Crystal record: In3Sb2P (I-4m2)

In3Sb2P was built from InSb (F-43m) by replacing 33.3% of the Sb by P in an ordered pattern. Its cell repeats the parent's along one axis only, so it is a superlattice, whose gap and energy can be far from those of a well-mixed alloy.

How was it computed?
Structure relaxed by PBE in our DFT code. Relaxed separately: the machine-learned potential PET-OMat-S, r2SCAN (our DFT code) and PBE+D3(BJ) (VASP).

Computing times, on virtual CPUs of a shared Intel Xeon (Granite Rapids) server
Method | k-points | One run
PBE (our DFT code) | 4×4×4 | 38 s on 1 CPU
PBE+D3(BJ) (VASP) | 4×4×4 | not given
r2SCAN (our DFT code) | 4×4×4 | 20 s on 1 CPU
PET-OMat-S | n/a | under 1 s on 1 CPU
One run is the wall time to compute the 6-atom cell from scratch, at fixed geometry with those k-points, plus any analysis of its bands, orbitals and charges, which differs between methods.

The formation energy's elemental references include orthorhombic P. The hardness isn't simulated, but is estimated as 0.151 times the shear modulus, by Teter's empirical rule. In tests on known covalent crystals, that was typically within 20% of the measured hardness, and at times 50% off. It leaves out the hardening of real samples by alloying, dopants and other defects.

What does the calculation predict?
Property | PBE | PET-OMat-S | r2SCAN | PBE+D3(BJ)
Formation energy (eV/atom) | −0.101 | −0.115 | −0.225 | −0.031
Volume per atom (Å³) | 33.01 | 32.98 | 31.86 | 31.74
Bulk modulus (GPa) | 42 | 42 | 49 | n/a
Vickers hardness estimate (GPa) | n/a | 3.4 | 3.6 | n/a
Shear modulus (GPa) | n/a | 22 | 24 | n/a
Debye temperature from elasticity (K) | n/a | 214 | 221 | n/a

It has no band gap in PBE.

What is known of its stability?
At 0 K, PBE finds no imaginary vibration at the zone centre.

Where are the atoms?
The crystal is tetragonal (I-4m2). Its primitive cell in POSCAR format:
In3Sb2P
1.0
3.2259 0 3.2259
3.2259 0 -3.2259
0 9.5156 -3.2259
In P Sb
3 1 2
Direct
0 0 0
0.3221 0.6779 0.6442
0.6779 0.3221 0.3558
0.75 0.75 0.5
0.0889 0.4111 0.1777
0.4111 0.0889 0.8223